Y3Mn4Ge4 (Immm)

Y3Mn4Ge4 was modelled from Y3Cu4Si4 (Immm) by replacing Si by Ge, then replacing Cu by Mn.

How was it computed?
The geometry is from r2SCAN (VASP, 520 eV cutoff) under symmetry constraints. Values from PBEsol (GPAW) and the machine-learned potential PET-OMat-S follow a separate relaxation.

Computing times, on virtual CPUs of a shared AMD EPYC server
Method | k-points | One run
r2SCAN (VASP) | 8×8×8 | not given
r2SCAN (GPAW) | 8×8×8 | 54 min on 8 CPUs
PBEsol (GPAW) | 8×8×8 | 12 min on 8 CPUs
PET-OMat-S | n/a | under 1 s on 1 CPU
One run is the wall time to compute the 11-atom cell from scratch, at fixed geometry with those k-points, plus any analysis of its bands, orbitals and charges, which differs between methods.

r2SCAN tends to overstate a metal's moments. The formation energy's elemental references include antiferromagnetic fcc Mn. The density of states is a broadened average over interpolated bands, and can be 20% or more from the value at the Fermi level itself. The spins were started parallel, and another order may lie lower.

Where are the atoms?
The crystal is orthorhombic (Immm). Its primitive cell in extended XYZ format, in Å:
11
Lattice="-4.1724 0 0 0 7.2038 0 2.0862 -3.6019 -7.0279" pbc="T T T"
Ge -2.086 4.993 0
Ge -2.086 2.211 0
Ge -2.086 3.602 -3.969
Ge 0 0 -3.059
Mn -2.086 5.83 -2.437
Mn 0 -2.228 -4.591
Mn -2.086 1.374 -2.437
Mn 0 2.228 -4.591
Y 0 0 0
Y 0 3.602 -1.721
Y -2.086 0 -5.307

What does the calculation predict?
Property | r2SCAN | PBEsol | PET-OMat-S
Formation energy (eV/atom) | −0.633 | −0.498 | −0.513
Spin moment per atom (μB) | 1.40 | 0.88 | n/a
Volume per atom (Å³) | 19.20 | 17.21 | 18.16
Bulk modulus (GPa) | n/a | n/a | 81
Density of states within 0.4 eV of E_F (states/eV per atom) | 0.60 | 0.84 | n/a

It has no band gap in r2SCAN, and the states at the Fermi level are mainly Mn d and Y d.

What is known of its stability?
At 0 K, PET-OMat-S finds no imaginary vibration in a supercell of 44 atoms.